Ba3Rh3CuIr2Sn6 (F222)

This crystal was modelled from BaRhIrSn2 (I-4m2) by replacing 33.3% of the Ir by Cu in an ordered pattern.

Structure relaxed by r2SCAN in our DFT code. Also run on that structure: SG4 (VASP). Relaxed separately: PBEsol (our DFT code) and the machine-learned potential PET-MAD-S 1.6.

Computing times, on virtual CPUs of a shared AMD EPYC server
Method | k-points | One run
r2SCAN (our DFT code) | 9×9×9 | 3.4 min on 6 CPUs
r2SCAN (VASP) | 9×9×9 | not given
PBEsol (our DFT code) | 9×9×9 | 5.6 min on 2 CPUs
SG4 (VASP) | 9×9×9 | not given
r2SCAN+SOC (our DFT code) | 9×9×9 | 3.4 min on 16 CPUs
PET-MAD-S 1.6 | n/a | under 1 s on 1 CPU
One run is the wall time to compute the 15-atom cell from scratch, at fixed geometry with those k-points, plus any analysis of its bands, orbitals and charges, which differs between methods.

SG4 is a GGA for solids, built on the semiclassical atom's expansion to fourth order. The density of states is a broadened average over interpolated bands, and can be 20% or more from the value at the Fermi level itself.

Property | Method and value
Formation energy (eV/atom) | r2SCAN gives −0.535, PBEsol gives −0.479, PET-MAD-S 1.6 gives −0.549
Volume per atom (Å³) | r2SCAN gives 24.38, PBEsol gives 23.53, PET-MAD-S 1.6 gives 24.22
Bulk modulus (GPa) | PET-MAD-S 1.6 gives 62
Density of states within 0.4 eV of E_F (states/eV per atom) | r2SCAN gives 0.50, PBEsol gives 0.55, SG4 gives 0.56

It has no band gap in r2SCAN.

At 0 K, PET-MAD-S 1.6 finds a vibration that is very soft or unstable.

Orthorhombic, F222 (No. 22), with a = 6.347 Å, b = 11.530 Å, c = 19.994 Å
Rh 4c (1/4, 1/4, 1/4), 8h (1/4, 1/4, 0.5809)
Sn 16k (0.006, 0.1434, 0.6672), 8f (0, 0.1416, 0)
Ba 8g (0, 0, 0.1660), 4b (0, 0, 1/2)
Cu 4d (1/4, 1/4, 3/4)
Ir 8h (1/4, 1/4, 0.0857)